Relaxed structures: InGaPAs

One point defect at a time was put into InGaPAs: As-on-P antisite (next to 4 Ga); P-on-As antisite. The perfect cell has 32 atoms. Its lattice was held, and the atoms relaxed.

InGaPAs (P-4m2), relaxed in HSE06:
{"group": "P-4m2", "cell": {"a": 4.084, "c": 11.631}, "sites": [["As", "2f", 0.5, 0.5, 0.2689], ["Ga", "2g", 0, 0.5, 0.6121], ["In", "2g", 0, 0.5, 0.1298], ["P", "1a", 0, 0, 0], ["P", "1d", 0, 0, 0.5]]}

InGaPAs (P-4m2), relaxed in PBEsol:
{"group": "P-4m2", "cell": {"a": 4.068, "c": 11.577}, "sites": [["As", "2f", 0.5, 0.5, 0.2695], ["Ga", "2g", 0, 0.5, 0.6117], ["In", "2g", 0, 0.5, 0.1299], ["P", "1a", 0, 0, 0], ["P", "1d", 0, 0, 0.5]]}

InGaPAs (P-4m2), relaxed in r2SCAN+D3(BJ)-ATM:
{"group": "P-4m2", "cell": {"a": 4.063, "c": 11.588}, "sites": [["As", "2f", 0.5, 0.5, 0.2699], ["Ga", "2g", 0, 0.5, 0.6116], ["In", "2g", 0, 0.5, 0.1303], ["P", "1a", 0, 0, 0], ["P", "1d", 0, 0, 0.5]]}

A neutral As-on-P antisite (next to 4 Ga) in InGaPAs (P-4m2), 32-atom cell, relaxed in HSE06:
{"group": "I-4m2", "cell": {"a": 8.168, "c": 23.262}, "sites": [["As", "2a", 0, 0, 0], ["As", "16j", 0.2485, 0.2487, 0.3839], ["Ga", "8i", 0, 0.2493, 0.556], ["Ga", "8i", 0, 0.2559, 0.0576], ["In", "8i", 0, 0.2484, 0.314], ["In", "8i", 0, 0.2508, 0.8152], ["P", "2b", 0, 0, 0.5], ["P", "2c", 0, 0.5, 0.25], ["P", "2d", 0, 0.5, 0.75], ["P", "4e", 0, 0, 0.2488], ["P", "4f", 0, 0.5, 0.5001]]}

A neutral As-on-P antisite (next to 4 Ga) in InGaPAs (P-4m2), 32-atom cell, relaxed in PBEsol:
{"group": "I-4m2", "cell": {"a": 8.136, "c": 23.154}, "sites": [["As", "2a", 0, 0, 0], ["As", "16j", 0.2484, 0.2486, 0.3842], ["Ga", "8i", 0, 0.2493, 0.5558], ["Ga", "8i", 0, 0.2561, 0.0574], ["In", "8i", 0, 0.2482, 0.314], ["In", "8i", 0, 0.2509, 0.8154], ["P", "2b", 0, 0, 0.5], ["P", "2c", 0, 0.5, 0.25], ["P", "2d", 0, 0.5, 0.75], ["P", "4e", 0, 0, 0.2487], ["P", "4f", 0, 0.5, 0.5001]]}

A neutral As-on-P antisite (next to 4 Ga) in InGaPAs (P-4m2), 32-atom cell, relaxed in r2SCAN:
{"group": "I-4m2", "cell": {"a": 8.157, "c": 23.259}, "sites": [["As", "2a", 0, 0, 0], ["As", "16j", 0.2485, 0.2487, 0.3844], ["Ga", "8i", 0, 0.2493, 0.5558], ["Ga", "8i", 0, 0.2559, 0.0574], ["In", "8i", 0, 0.2483, 0.3142], ["In", "8i", 0, 0.2508, 0.8155], ["P", "2b", 0, 0, 0.5], ["P", "2c", 0, 0.5, 0.25], ["P", "2d", 0, 0.5, 0.75], ["P", "4e", 0, 0, 0.2488], ["P", "4f", 0, 0.5, 0.5001]]}

A neutral As-on-P antisite (next to 4 Ga) in InGaPAs (P-4m2), 32-atom cell, relaxed in r2SCAN+D3(BJ)-ATM:
{"group": "I-4m2", "cell": {"a": 8.126, "c": 23.176}, "sites": [["As", "2a", 0, 0, 0], ["As", "16j", 0.2485, 0.2487, 0.3844], ["Ga", "8i", 0, 0.2493, 0.5558], ["Ga", "8i", 0, 0.2559, 0.0574], ["In", "8i", 0, 0.2483, 0.3142], ["In", "8i", 0, 0.2509, 0.8155], ["P", "2b", 0, 0, 0.5], ["P", "2c", 0, 0.5, 0.25], ["P", "2d", 0, 0.5, 0.75], ["P", "4e", 0, 0, 0.2488], ["P", "4f", 0, 0.5, 0.5001]]}

A neutral P-on-As antisite in InGaPAs (P-4m2), 32-atom cell, relaxed in HSE06:
32
Lattice="0 8.1679 0 -8.1679 0 0 4.084 4.084 11.631" pbc="T T T"
P -8.158 0.013 0.013
P -4.094 0.013 0.013
P -8.158 4.071 0.013
P -4.094 4.071 0.013
In -4.089 6.126 1.506
In 0.005 6.126 1.506
In -4.126 2.042 1.55
In 0.042 2.042 1.55
P -6.126 2.042 3.13
As -2.042 2.042 3.125
As -6.126 6.126 3.129
As -2.042 6.126 3.125
Ga -6.126 4.038 4.475
Ga -2.042 4.08 4.512
Ga -6.126 8.214 4.475
Ga -2.042 8.171 4.512
P -4.093 4.074 5.803
P 0.009 4.074 5.803
P -4.093 8.178 5.803
P 0.009 8.178 5.803
Ga -4.096 6.126 7.1
Ga 0.012 6.126 7.1
Ga -4.089 10.21 7.125
Ga 0.005 10.21 7.125
As -2.042 6.126 8.479
As 2.042 6.126 8.503
As -2.042 10.21 8.505
As 2.042 10.21 8.527
In -2.042 4.091 10.116
In 2.042 4.096 10.141
In -2.042 8.161 10.116
In 2.042 8.156 10.141

A neutral P-on-As antisite in InGaPAs (P-4m2), 32-atom cell, relaxed in PBEsol:
32
Lattice="0 8.1357 0 -8.1357 0 0 4.0679 4.0679 11.5768" pbc="T T T"
P -8.125 0.014 0.013
P -4.079 0.014 0.013
P -8.125 4.054 0.013
P -4.079 4.054 0.013
In -4.111 2.034 1.547
In 0.043 2.034 1.547
In -4.074 6.102 1.501
In 0.006 6.102 1.501
P -6.102 2.034 3.124
As -2.034 2.034 3.116
As -6.102 6.102 3.123
As -2.034 6.102 3.118
Ga -6.102 4.02 4.458
Ga -2.034 4.064 4.496
Ga -2.034 8.139 4.496
Ga -6.102 8.183 4.458
P -4.078 4.057 5.775
P 0.01 4.057 5.775
P -4.078 8.147 5.775
P 0.01 8.147 5.775
Ga -4.081 6.102 7.061
Ga 0.013 6.102 7.061
Ga -4.073 10.17 7.088
Ga 0.006 10.17 7.088
As -2.034 6.102 8.429
As 2.034 6.102 8.456
As -2.034 10.17 8.458
As 2.034 10.17 8.483
In -2.034 4.076 10.065
In 2.034 4.081 10.093
In -2.034 8.128 10.065
In 2.034 8.122 10.093

A neutral P-on-As antisite in InGaPAs (P-4m2), 32-atom cell, relaxed in r2SCAN:
32
Lattice="0 8.1568 0 -8.1568 0 0 4.0784 4.0784 11.6293" pbc="T T T"
P -8.146 0.013 0.012
P -4.089 0.013 0.012
P -8.146 4.065 0.012
P -4.089 4.065 0.012
In -4.083 6.118 1.511
In 0.005 6.118 1.511
In -4.12 2.039 1.555
In 0.042 2.039 1.555
P -6.118 2.039 3.141
As -2.039 2.039 3.134
As -6.118 6.118 3.138
As -2.039 6.118 3.135
Ga -6.118 4.033 4.479
Ga -2.039 4.075 4.515
Ga -6.118 8.202 4.479
Ga -2.039 8.16 4.515
P -4.088 4.068 5.802
P 0.009 4.068 5.802
P -4.088 8.167 5.802
P 0.009 8.167 5.802
Ga -4.09 6.118 7.095
Ga 0.012 6.118 7.095
Ga -4.083 10.196 7.12
Ga 0.005 10.196 7.12
As -2.039 6.118 8.467
As 2.039 6.118 8.492
As -2.039 10.196 8.494
As 2.039 10.196 8.516
In -2.039 4.085 10.108
In 2.039 4.091 10.134
In -2.039 8.15 10.108
In 2.039 8.144 10.134

A neutral P-on-As antisite in InGaPAs (P-4m2), 32-atom cell, relaxed in r2SCAN+D3(BJ)-ATM:
32
Lattice="0 8.1258 0 -8.1258 0 0 4.0629 4.0629 11.5879" pbc="T T T"
P -8.115 0.014 0.012
P -4.073 0.014 0.012
P -8.115 4.049 0.012
P -4.073 4.049 0.012
In -4.068 6.094 1.506
In 0.005 6.094 1.506
In -4.105 2.031 1.551
In 0.042 2.031 1.551
P -6.094 2.031 3.132
As -2.031 2.031 3.124
As -6.094 6.094 3.129
As -2.031 6.094 3.126
Ga -6.094 4.017 4.464
Ga -2.031 4.059 4.5
Ga -2.031 8.129 4.5
Ga -6.094 8.171 4.464
P -4.072 4.053 5.781
P 0.009 4.053 5.781
P -4.072 8.136 5.781
P 0.009 8.136 5.781
Ga -4.075 6.094 7.068
Ga 0.012 6.094 7.068
Ga -4.068 10.157 7.094
Ga 0.005 10.157 7.094
As -2.031 6.094 8.435
As 2.031 6.094 8.46
As -2.031 10.157 8.461
As 2.031 10.157 8.485
In -2.031 4.07 10.071
In 2.031 4.076 10.097
In -2.031 8.119 10.071
In 2.031 8.113 10.097
